Relaxed structures: BaCuAs

In BaCuAs, every Ba atom was replaced by Sr, Cd or Eu. Each began in the structure of BaCuAs, and the atoms and the lattice relaxed within its symmetry.

BaCuAs (I41md), relaxed in PBEsol (VASP):
{"group": "I4_1md", "cell": {"a": 4.402, "c": 14.824}, "sites": [["As", "4a", 0, 0, 0.1666], ["Ba", "4a", 0, 0, 0.7483], ["Cu", "4a", 0, 0, 0.3343]]}

CdCuAs (I41md), unstable to distortion according to a learned potential, relaxed in PBEsol (VASP):
{"group": "I4_1md", "cell": {"a": 3.876, "c": 14.722}, "sites": [["As", "4a", 0, 0, 0.1725], ["Cd", "4a", 0, 0, 0.7462], ["Cu", "4a", 0, 0, 0.3304]]}

EuCuAs (I41md), spin-polarized, relaxed in PBEsol (VASP):
{"group": "I4_1md", "cell": {"a": 4.107, "c": 14.294}, "sites": [["As", "4a", 0, 0, 0.1666], ["Cu", "4a", 0, 0, 0.3333], ["Eu", "4a", 0, 0, 0.7494]]}

EuCuAs (I41md), spin-polarized, relaxed in r2SCAN (VASP):
{"group": "I4_1md", "cell": {"a": 4.172, "c": 14.429}, "sites": [["As", "4a", 0, 0, 0.1665], ["Cu", "4a", 0, 0, 0.3335], ["Eu", "4a", 0, 0, 0.7493]]}

SrCuAs (I41md), held on the lattice of BaCuAs, relaxed in PBEsol (VASP):
{"group": "I4_1md", "cell": {"a": 4.403, "c": 14.82}, "sites": [["As", "4a", 0, 0, 0.1659], ["Cu", "4a", 0, 0, 0.3337], ["Sr", "4a", 0, 0, 0.7496]]}

SrCuAs (I41md), held on the lattice of BaCuAs, relaxed in r2SCAN (VASP):
{"group": "I4_1md", "cell": {"a": 4.464, "c": 14.991}, "sites": [["As", "4a", 0, 0, 0.166], ["Cu", "4a", 0, 0, 0.3334], ["Sr", "4a", 0, 0, 0.7498]]}
